Relaxed structures: Ge2SnS3

In Ge2SnS3, every Sn atom was replaced by Cu or Pb. Each began in the structure of Ge2SnS3, and the atoms and the lattice relaxed within its symmetry.

Ge2SnS3 (P-3m1), unstable to distortion according to a learned potential, relaxed in r2SCAN (VASP):
{"group": "P-3m1", "cell": {"a": 3.901, "c": 9.63}, "sites": [["Ge", "2d", "1/3", "2/3", 0.6577], ["S", "1b", 0, 0, 0.5], ["S", "2d", "1/3", "2/3", 0.1835], ["Sn", "1a", 0, 0, 0]]}

Ge2SnS3 (P-3m1), unstable to distortion according to a learned potential, relaxed in WC (GPAW):
{"group": "P-3m1", "cell": {"a": 3.858, "c": 9.542}, "sites": [["Ge", "2d", "1/3", "2/3", 0.6573], ["S", "1b", 0, 0, 0.5], ["S", "2d", "1/3", "2/3", 0.1847], ["Sn", "1a", 0, 0, 0]]}

Ge2SnS3 (P-3m1), unstable to distortion according to a learned potential, relaxed in LAK (VASP):
{"group": "P-3m1", "cell": {"a": 4.001, "c": 9.835}, "sites": [["Ge", "2d", "1/3", "2/3", 0.6587], ["S", "1b", 0, 0, 0.5], ["S", "2d", "1/3", "2/3", 0.1811], ["Sn", "1a", 0, 0, 0]]}

Ge2SnS3 (P-3m1), unstable to distortion according to a learned potential, relaxed in B3LYP (VASP):
{"group": "P-3m1", "cell": {"a": 4.007, "c": 9.853}, "sites": [["Ge", "2d", "1/3", "2/3", 0.6589], ["S", "1b", 0, 0, 0.5], ["S", "2d", "1/3", "2/3", 0.1818], ["Sn", "1a", 0, 0, 0]]}

Ge2SnS3 (P-3m1), unstable to distortion according to a learned potential, relaxed in LDA (SIESTA):
{"group": "P-3m1", "cell": {"a": 3.859, "c": 9.53}, "sites": [["Ge", "2d", "1/3", "2/3", 0.6576], ["S", "1b", 0, 0, 0.5], ["S", "2d", "1/3", "2/3", 0.1843], ["Sn", "1a", 0, 0, 0]]}

Ge2CuS3 (P-3m1), relaxed in PBEsol (VASP):
{"group": "P-3m1", "cell": {"a": 3.629, "c": 8.795}, "sites": [["Cu", "1a", 0, 0, 0], ["Ge", "2d", "1/3", "2/3", 0.6804], ["S", "1b", 0, 0, 0.5], ["S", "2d", "1/3", "2/3", 0.1495]]}

Ge2CuS3 (P-3m1), relaxed in WC (GPAW):
{"group": "P-3m1", "cell": {"a": 3.636, "c": 8.811}, "sites": [["Cu", "1a", 0, 0, 0], ["Ge", "2d", "1/3", "2/3", 0.6801], ["S", "1b", 0, 0, 0.5], ["S", "2d", "1/3", "2/3", 0.1502]]}

Ge2CuS3 (P-3m1), relaxed in LAK (VASP):
{"group": "P-3m1", "cell": {"a": 3.73, "c": 9.124}, "sites": [["Cu", "1a", 0, 0, 0], ["Ge", "2d", "1/3", "2/3", 0.6796], ["S", "1b", 0, 0, 0.5], ["S", "2d", "1/3", "2/3", 0.1552]]}

Ge2CuS3 (P-3m1), relaxed in LDA (SIESTA):
{"group": "P-3m1", "cell": {"a": 3.625, "c": 8.778}, "sites": [["Cu", "1a", 0, 0, 0], ["Ge", "2d", "1/3", "2/3", 0.6814], ["S", "1b", 0, 0, 0.5], ["S", "2d", "1/3", "2/3", 0.147]]}

Ge2PbS3 (P-3m1), unstable to distortion according to a learned potential, relaxed in r2SCAN (VASP):
{"group": "P-3m1", "cell": {"a": 3.933, "c": 9.77}, "sites": [["Ge", "2d", "1/3", "2/3", 0.6545], ["Pb", "1a", 0, 0, 0], ["S", "1b", 0, 0, 0.5], ["S", "2d", "1/3", "2/3", 0.192]]}

Ge2PbS3 (P-3m1), unstable to distortion according to a learned potential, relaxed in PBEsol (VASP):
{"group": "P-3m1", "cell": {"a": 3.885, "c": 9.675}, "sites": [["Ge", "2d", "1/3", "2/3", 0.6541], ["Pb", "1a", 0, 0, 0], ["S", "1b", 0, 0, 0.5], ["S", "2d", "1/3", "2/3", 0.1933]]}

Ge2PbS3 (P-3m1), unstable to distortion according to a learned potential, relaxed in WC (GPAW):
{"group": "P-3m1", "cell": {"a": 3.885, "c": 9.676}, "sites": [["Ge", "2d", "1/3", "2/3", 0.6542], ["Pb", "1a", 0, 0, 0], ["S", "1b", 0, 0, 0.5], ["S", "2d", "1/3", "2/3", 0.1931]]}

Ge2PbS3 (P-3m1), unstable to distortion according to a learned potential, relaxed in LAK (VASP):
{"group": "P-3m1", "cell": {"a": 4.032, "c": 9.953}, "sites": [["Ge", "2d", "1/3", "2/3", 0.6561], ["Pb", "1a", 0, 0, 0], ["S", "1b", 0, 0, 0.5], ["S", "2d", "1/3", "2/3", 0.1886]]}

Ge2PbS3 (P-3m1), unstable to distortion according to a learned potential, relaxed in B3LYP (VASP):
{"group": "P-3m1", "cell": {"a": 4.037, "c": 9.953}, "sites": [["Ge", "2d", "1/3", "2/3", 0.6564], ["Pb", "1a", 0, 0, 0], ["S", "1b", 0, 0, 0.5], ["S", "2d", "1/3", "2/3", 0.188]]}

Ge2PbS3 (P-3m1), unstable to distortion according to a learned potential, relaxed in LDA (SIESTA):
{"group": "P-3m1", "cell": {"a": 3.885, "c": 9.662}, "sites": [["Ge", "2d", "1/3", "2/3", 0.6545], ["Pb", "1a", 0, 0, 0], ["S", "1b", 0, 0, 0.5], ["S", "2d", "1/3", "2/3", 0.1926]]}
